Zr3Co3GeSi2 (P-62m)

Zr3Co3GeSi2 was modelled from Ti3Co3GeSi2 (P-62m; itself made from TiCoSi by substitution) by replacing Ti by Zr.

Method
VASP relaxed the cell in PBE, with PBE PAW potentials (Si, Co, Ge_d, Zr_sv), a 500 eV cutoff, Gaussian smearing of 0.1 eV. A copy was also relaxed with the machine-learned potential SevenNet-0.

Computing times, on virtual CPUs of a shared server
Method | k-points | One run
PBE (VASP) | 6×6×8 | 4.3 min on 2 CPUs
SevenNet-0 | n/a | under 1 s on 1 CPU
One run is the wall time to compute the 9-atom cell from scratch, at fixed geometry with those k-points, plus any analysis of its bands, orbitals and charges, which differs between methods.

The density of states is a broadened average over interpolated bands, and can be 20% or more from the value at the Fermi level itself. In a related crystal, the spin moment per atom still moved on a denser k-mesh. The spins were started parallel, and another order may lie lower.

Structure
The crystal is hexagonal (P-62m). Its primitive cell in extended XYZ format, in Å:
9
Lattice="6.361 0 0 -3.1805 5.5088 0 0 0 3.8817" pbc="T T T"
Si 3.181 1.836 0
Si 0 3.673 0
Zr 1.81 3.135 1.941
Zr 2.741 0 1.941
Zr -1.37 2.373 1.941
Co 4.805 0 3.882
Co 0.778 1.348 3.882
Co -2.402 4.161 3.882
Ge 0 0 1.941

Stability
At 0 K, SevenNet-0 finds no imaginary vibration in a supercell of 72 atoms.

Properties
Formation energy (eV/atom): PBE gives −0.744, SevenNet-0 gives −0.753
Spin moment per atom (μB): PBE gives 0.11
Volume per atom (Å³): PBE gives 15.11, SevenNet-0 gives 15.19
Bulk modulus (GPa): SevenNet-0 gives 156
Density of states at E_F (states/eV per atom): PBE gives 0.69

It has no band gap in PBE, and the states at the Fermi level are mainly Co d and Zr d.